Relaxed structures: La2Pt5Zn5

In La2Pt5Zn5, one Pt atom in 10 (next to 6 Zn) was replaced by Fe, Co or Ag. All runs used one cell of 24 atoms, in which the atoms and the lattice relaxed.

La2Pt5Zn5 (Pmmm), relaxed in r2SCAN:
{"group": "Pmmm", "cell": {"a": 4.27, "b": 5.366, "c": 9.513}, "sites": [["La", "1a", 0, 0, 0], ["La", "1g", 0, 0.5, 0.5], ["Pt", "1d", 0.5, 0, 0.5], ["Pt", "2q", 0, 0, 0.3182], ["Pt", "2r", 0, 0.5, 0.1681], ["Zn", "1f", 0.5, 0.5, 0], ["Zn", "4v", 0.5, 0.2487, 0.2509]]}

La2Pt5Zn5 (Pmmm), relaxed in PBEsol:
{"group": "Pmmm", "cell": {"a": 4.261, "b": 5.315, "c": 9.397}, "sites": [["La", "1a", 0, 0, 0], ["La", "1g", 0, 0.5, 0.5], ["Pt", "1d", 0.5, 0, 0.5], ["Pt", "2q", 0, 0, 0.32], ["Pt", "2r", 0, 0.5, 0.1677], ["Zn", "1f", 0.5, 0.5, 0], ["Zn", "4v", 0.5, 0.249, 0.2505]]}

La2Pt5Zn5 (Pmmm), relaxed in r2SCAN+rVV10:
{"group": "Pmmm", "cell": {"a": 4.257, "b": 5.337, "c": 9.465}, "sites": [["La", "1a", 0, 0, 0], ["La", "1g", 0, 0.5, 0.5], ["Pt", "1d", 0.5, 0, 0.5], ["Pt", "2q", 0, 0, 0.3186], ["Pt", "2r", 0, 0.5, 0.168], ["Zn", "1f", 0.5, 0.5, 0], ["Zn", "4v", 0.5, 0.2488, 0.2506]]}

La2Pt5Zn5 (Pmmm), relaxed in HSE06:
{"group": "Pmmm", "cell": {"a": 4.29, "b": 5.392, "c": 9.516}, "sites": [["La", "1a", 0, 0, 0], ["La", "1g", 0, 0.5, 0.5], ["Pt", "1d", 0.5, 0, 0.5], ["Pt", "2q", 0, 0, 0.3193], ["Pt", "2r", 0, 0.5, 0.1679], ["Zn", "1f", 0.5, 0.5, 0], ["Zn", "4v", 0.5, 0.2483, 0.252]]}

La2Pt5Zn5 (Pmmm), relaxed in HSE12s:
{"group": "Pmmm", "cell": {"a": 4.29, "b": 5.399, "c": 9.527}, "sites": [["La", "1a", 0, 0, 0], ["La", "1g", 0, 0.5, 0.5], ["Pt", "1d", 0.5, 0, 0.5], ["Pt", "2q", 0, 0, 0.3191], ["Pt", "2r", 0, 0.5, 0.1679], ["Zn", "1f", 0.5, 0.5, 0], ["Zn", "4v", 0.5, 0.2482, 0.2527]]}

Fe substituting for Pt (next to 6 Zn) in La2Pt5Zn5 (Pmmm), 1 in 10, spin-polarized, relaxed in PBEsol:
{"group": "Fmm2", "cell": {"a": 8.514, "b": 10.566, "c": 18.808}, "sites": [["Fe", "4a", 0, 0, 0.664], ["La", "4a", 0, 0, 0.0004], ["La", "4a", 0, 0, 0.4976], ["La", "8c", 0, 0.2485, 0.2513], ["Pt", "4a", 0, 0, 0.1657], ["Pt", "4a", 0, 0, 0.3331], ["Pt", "4a", 0, 0, 0.828], ["Pt", "8b", 0.25, 0.25, 0.0011], ["Pt", "8c", 0, 0.2322, 0.5939], ["Pt", "8c", 0, 0.2464, 0.9111], ["Zn", "8d", 0.2482, 0, 0.7481], ["Zn", "16e", 0.244, 0.1244, 0.1248], ["Zn", "16e", 0.2496, 0.1252, 0.3752]]}

Fe substituting for Pt (next to 6 Zn) in La2Pt5Zn5 (Pmmm), 1 in 10, spin-polarized, relaxed in r2SCAN+rVV10:
{"group": "Fmm2", "cell": {"a": 8.557, "b": 10.635, "c": 18.911}, "sites": [["Fe", "4a", 0, 0, 0.6635], ["La", "4a", 0, 0, 0.4966], ["La", "4a", 0, 0, 0.9998], ["La", "8c", 0, 0.2458, 0.2528], ["Pt", "4a", 0, 0, 0.1644], ["Pt", "4a", 0, 0, 0.3349], ["Pt", "4a", 0, 0, 0.824], ["Pt", "8b", 0.25, 0.25, 0.0015], ["Pt", "8c", 0, 0.2247, 0.5964], ["Pt", "8c", 0, 0.2446, 0.9112], ["Zn", "8d", 0.2477, 0, 0.2486], ["Zn", "16e", 0.2388, 0.1257, 0.1238], ["Zn", "16e", 0.2499, 0.1257, 0.8753]]}

Fe substituting for Pt (next to 6 Zn) in La2Pt5Zn5 (Pmmm), 1 in 10, spin-polarized, relaxed in HSE06 (doubtful: the result may have an error that comes from the set-up or the analysis):
{"group": "Fmm2", "cell": {"a": 8.655, "b": 10.757, "c": 19.065}, "sites": [["Fe", "4a", 0, 0, 0.6627], ["La", "4a", 0, 0, 0.4955], ["La", "4a", 0, 0, 0.9992], ["La", "8c", 0, 0.2455, 0.2537], ["Pt", "4a", 0, 0, 0.1647], ["Pt", "4a", 0, 0, 0.3363], ["Pt", "4a", 0, 0, 0.8215], ["Pt", "8b", 0.25, 0.25, 0.0013], ["Pt", "8c", 0, 0.2179, 0.5964], ["Pt", "8c", 0, 0.2449, 0.9115], ["Zn", "8d", 0.2426, 0, 0.25], ["Zn", "16e", 0.2324, 0.1283, 0.1224], ["Zn", "16e", 0.2491, 0.1262, 0.8762]]}

Fe substituting for Pt (next to 6 Zn) in La2Pt5Zn5 (Pmmm), 1 in 10, spin-polarized, relaxed in HSE12s (doubtful: the result may have an error that comes from the set-up or the analysis):
{"group": "Fmm2", "cell": {"a": 8.672, "b": 10.782, "c": 19.099}, "sites": [["Fe", "4a", 0, 0, 0.6635], ["La", "4a", 0, 0, 0.4953], ["La", "4a", 0, 0, 0.999], ["La", "8c", 0, 0.2451, 0.2538], ["Pt", "4a", 0, 0, 0.1644], ["Pt", "4a", 0, 0, 0.3369], ["Pt", "4a", 0, 0, 0.8212], ["Pt", "8b", 0.25, 0.25, 0.001], ["Pt", "8c", 0, 0.2173, 0.5961], ["Pt", "8c", 0, 0.2454, 0.9114], ["Zn", "8d", 0.2407, 0, 0.2508], ["Zn", "16e", 0.231, 0.1291, 0.1218], ["Zn", "16e", 0.2486, 0.1264, 0.8766]]}

Co substituting for Pt (next to 6 Zn) in La2Pt5Zn5 (Pmmm), 1 in 10, relaxed in r2SCAN:
{"group": "Fmm2", "cell": {"a": 8.49, "b": 10.665, "c": 18.99}, "sites": [["Co", "4a", 0, 0, 0.6648], ["La", "4a", 0, 0, 0.0005], ["La", "4a", 0, 0, 0.5014], ["La", "8c", 0, 0.248, 0.7494], ["Pt", "4a", 0, 0, 0.1657], ["Pt", "4a", 0, 0, 0.3318], ["Pt", "4a", 0, 0, 0.8316], ["Pt", "8b", 0.25, 0.25, 0.001], ["Pt", "8c", 0, 0.2471, 0.5934], ["Pt", "8c", 0, 0.2488, 0.9096], ["Zn", "8d", 0.2445, 0, 0.7474], ["Zn", "16e", 0.2462, 0.1229, 0.6255], ["Zn", "16e", 0.2491, 0.1253, 0.3752]]}

Co substituting for Pt (next to 6 Zn) in La2Pt5Zn5 (Pmmm), 1 in 10, relaxed in PBEsol:
{"group": "Fmm2", "cell": {"a": 8.468, "b": 10.569, "c": 18.76}, "sites": [["Co", "4a", 0, 0, 0.6652], ["La", "4a", 0, 0, 0.0005], ["La", "4a", 0, 0, 0.5014], ["La", "8c", 0, 0.2476, 0.7492], ["Pt", "4a", 0, 0, 0.1662], ["Pt", "4a", 0, 0, 0.3317], ["Pt", "4a", 0, 0, 0.832], ["Pt", "8b", 0.25, 0.25, 0.0009], ["Pt", "8c", 0, 0.2482, 0.5924], ["Pt", "8c", 0, 0.2491, 0.9102], ["Zn", "8d", 0.2445, 0, 0.7476], ["Zn", "16e", 0.2458, 0.1229, 0.6257], ["Zn", "16e", 0.2492, 0.1252, 0.3749]]}

Co substituting for Pt (next to 6 Zn) in La2Pt5Zn5 (Pmmm), 1 in 10, relaxed in r2SCAN+rVV10:
{"group": "Fmm2", "cell": {"a": 8.464, "b": 10.609, "c": 18.893}, "sites": [["Co", "4a", 0, 0, 0.665], ["La", "4a", 0, 0, 0.0005], ["La", "4a", 0, 0, 0.5014], ["La", "8c", 0, 0.2478, 0.7493], ["Pt", "4a", 0, 0, 0.1659], ["Pt", "4a", 0, 0, 0.3317], ["Pt", "4a", 0, 0, 0.8318], ["Pt", "8b", 0.25, 0.25, 0.001], ["Pt", "8c", 0, 0.2476, 0.5931], ["Pt", "8c", 0, 0.2489, 0.9097], ["Zn", "8d", 0.2445, 0, 0.7475], ["Zn", "16e", 0.246, 0.1228, 0.6256], ["Zn", "16e", 0.2491, 0.1252, 0.375]]}

Co substituting for Pt (next to 6 Zn) in La2Pt5Zn5 (Pmmm), 1 in 10, relaxed in HSE06:
{"group": "Fmm2", "cell": {"a": 8.534, "b": 10.723, "c": 18.973}, "sites": [["Co", "4a", 0, 0, 0.6659], ["La", "4a", 0, 0, 0.0008], ["La", "4a", 0, 0, 0.502], ["La", "8c", 0, 0.2472, 0.7486], ["Pt", "4a", 0, 0, 0.1665], ["Pt", "4a", 0, 0, 0.3317], ["Pt", "4a", 0, 0, 0.8335], ["Pt", "8b", 0.25, 0.25, 0.0006], ["Pt", "8c", 0, 0.2484, 0.0914], ["Pt", "8c", 0, 0.249, 0.9098], ["Zn", "8d", 0.2444, 0, 0.748], ["Zn", "16e", 0.2442, 0.1234, 0.625], ["Zn", "16e", 0.2488, 0.1256, 0.3757]]}

Co substituting for Pt (next to 6 Zn) in La2Pt5Zn5 (Pmmm), 1 in 10, relaxed in HSE12s:
{"group": "Fmm2", "cell": {"a": 8.591, "b": 10.725, "c": 19.001}, "sites": [["Co", "4a", 0, 0, 0.667], ["La", "4a", 0, 0, 0.0008], ["La", "4a", 0, 0, 0.5006], ["La", "8c", 0, 0.2491, 0.7491], ["Pt", "4a", 0, 0, 0.167], ["Pt", "4a", 0, 0, 0.3338], ["Pt", "4a", 0, 0, 0.8304], ["Pt", "8b", 0.25, 0.25, 0.0002], ["Pt", "8c", 0, 0.2462, 0.5914], ["Pt", "8c", 0, 0.2483, 0.91], ["Zn", "8d", 0.2478, 0, 0.2501], ["Zn", "16e", 0.2486, 0.1233, 0.6231], ["Zn", "16e", 0.25, 0.1258, 0.8766]]}

Ag substituting for Pt (next to 6 Zn) in La2Pt5Zn5 (Pmmm), 1 in 10, relaxed in r2SCAN:
{"group": "Fmm2", "cell": {"a": 8.612, "b": 10.736, "c": 19.022}, "sites": [["Ag", "4a", 0, 0, 0.6681], ["La", "4a", 0, 0, 0.4975], ["La", "4a", 0, 0, 0.9994], ["La", "8c", 0, 0.2456, 0.2519], ["Pt", "4a", 0, 0, 0.1642], ["Pt", "4a", 0, 0, 0.337], ["Pt", "4a", 0, 0, 0.827], ["Pt", "8b", 0.25, 0.25, 0], ["Pt", "8c", 0, 0.2338, 0.5918], ["Pt", "8c", 0, 0.2473, 0.9099], ["Zn", "8d", 0.2423, 0, 0.2515], ["Zn", "16e", 0.2403, 0.1278, 0.1235], ["Zn", "16e", 0.2486, 0.126, 0.8757]]}

Ag substituting for Pt (next to 6 Zn) in La2Pt5Zn5 (Pmmm), 1 in 10, relaxed in PBEsol:
{"group": "Fmm2", "cell": {"a": 8.584, "b": 10.632, "c": 18.795}, "sites": [["Ag", "4a", 0, 0, 0.6678], ["La", "4a", 0, 0, 0.4976], ["La", "4a", 0, 0, 0.9997], ["La", "8c", 0, 0.2455, 0.2517], ["Pt", "4a", 0, 0, 0.1648], ["Pt", "4a", 0, 0, 0.3364], ["Pt", "4a", 0, 0, 0.828], ["Pt", "8b", 0.25, 0.25, 0.5], ["Pt", "8c", 0, 0.2364, 0.5908], ["Pt", "8c", 0, 0.2482, 0.9107], ["Zn", "8d", 0.2435, 0, 0.2511], ["Zn", "16e", 0.2419, 0.1272, 0.1239], ["Zn", "16e", 0.2485, 0.1256, 0.8754]]}

Ag substituting for Pt (next to 6 Zn) in La2Pt5Zn5 (Pmmm), 1 in 10, relaxed in r2SCAN+rVV10:
{"group": "Fmm2", "cell": {"a": 8.585, "b": 10.675, "c": 18.923}, "sites": [["Ag", "4a", 0, 0, 0.668], ["La", "4a", 0, 0, 0.4976], ["La", "4a", 0, 0, 0.9995], ["La", "8c", 0, 0.2457, 0.2517], ["Pt", "4a", 0, 0, 0.1643], ["Pt", "4a", 0, 0, 0.3368], ["Pt", "4a", 0, 0, 0.8274], ["Pt", "8b", 0.25, 0.25, 0], ["Pt", "8c", 0, 0.2349, 0.5916], ["Pt", "8c", 0, 0.2476, 0.9101], ["Zn", "8d", 0.2428, 0, 0.2513], ["Zn", "16e", 0.2411, 0.1276, 0.1238], ["Zn", "16e", 0.2486, 0.1259, 0.8755]]}

Ag substituting for Pt (next to 6 Zn) in La2Pt5Zn5 (Pmmm), 1 in 10, relaxed in HSE06:
{"group": "Fmm2", "cell": {"a": 8.657, "b": 10.789, "c": 19.042}, "sites": [["Ag", "4a", 0, 0, 0.6679], ["La", "4a", 0, 0, 0.4974], ["La", "4a", 0, 0, 0.9995], ["La", "8c", 0, 0.2458, 0.2519], ["Pt", "4a", 0, 0, 0.1649], ["Pt", "4a", 0, 0, 0.3369], ["Pt", "4a", 0, 0, 0.8274], ["Pt", "8b", 0.25, 0.25, 0.4999], ["Pt", "8c", 0, 0.234, 0.591], ["Pt", "8c", 0, 0.2483, 0.9104], ["Zn", "8d", 0.2417, 0, 0.2517], ["Zn", "16e", 0.2394, 0.1283, 0.1228], ["Zn", "16e", 0.2482, 0.1262, 0.8763]]}

Ag substituting for Pt (next to 6 Zn) in La2Pt5Zn5 (Pmmm), 1 in 10, relaxed in HSE12s:
{"group": "Fmm2", "cell": {"a": 8.662, "b": 10.804, "c": 19.063}, "sites": [["Ag", "4a", 0, 0, 0.6678], ["La", "4a", 0, 0, 0.4973], ["La", "4a", 0, 0, 0.9995], ["La", "8c", 0, 0.2458, 0.252], ["Pt", "4a", 0, 0, 0.1649], ["Pt", "4a", 0, 0, 0.3369], ["Pt", "4a", 0, 0, 0.8276], ["Pt", "8b", 0.25, 0.25, 0.4998], ["Pt", "8c", 0, 0.2342, 0.591], ["Pt", "8c", 0, 0.2486, 0.9103], ["Zn", "8d", 0.2415, 0, 0.2519], ["Zn", "16e", 0.2392, 0.1284, 0.1224], ["Zn", "16e", 0.2481, 0.1263, 0.8767]]}
